Tetragonal SnPb3Ge4 from first principles

SnPb3Ge4 was derived from SnSi3Ge4 (I-42m; itself made from SiGe by substitution) by replacing Si by Pb.

Our DFT code relaxed the cell in r2SCAN, with our DFT code's soft PAW datasets, plane waves to 500 eV, Gaussian smearing of 0.1 eV. A copy was also relaxed with PBEsol (our DFT code) and the machine-learned potential PET-OMAD-S.

Computing times, on virtual CPUs of a shared Intel Xeon (Granite Rapids) server
Method | k-points | One run
r2SCAN (our DFT code) | 9×9×9 | 3.4 min on 4 CPUs
r2SCAN (VASP) | 9×9×9 | not given
PBEsol (our DFT code) | 9×9×9 | 3.7 min on 2 CPUs
PET-OMAD-S | n/a | under 1 s on 1 CPU
One run is the wall time to compute the 8-atom cell from scratch, at fixed geometry with those k-points, plus any analysis of its bands, orbitals and charges, which differs between methods.

The density of states is a broadened average over interpolated bands, and can be 20% or more from the value at the Fermi level itself.

Property | r2SCAN | PBEsol | PET-OMAD-S
Formation energy (eV/atom) | 0.180 | 0.224 | 0.213
Volume per atom (Å³) | 31.11 | 30.85 | 30.89
Bulk modulus (GPa) | n/a | n/a | 43
Density of states within 0.4 eV of E_F (states/eV per atom) | 0.12 | 0.16 | n/a

It has no band gap in r2SCAN, and the states at the Fermi level are mainly Ge p and Pb p.

At 0 K, PET-OMAD-S finds a vibration that is very soft or unstable. In r2SCAN it is unstable against its elements.

The crystal is tetragonal, I-42m (No. 121), with a = 6.290 Å, c = 12.583 Å. Its sites are Pb 4d (0, 1/2, 1/4), 2a (0, 0, 0); Ge 8i (0.245, 0.245, 0.3770); Sn 2b (0, 0, 1/2).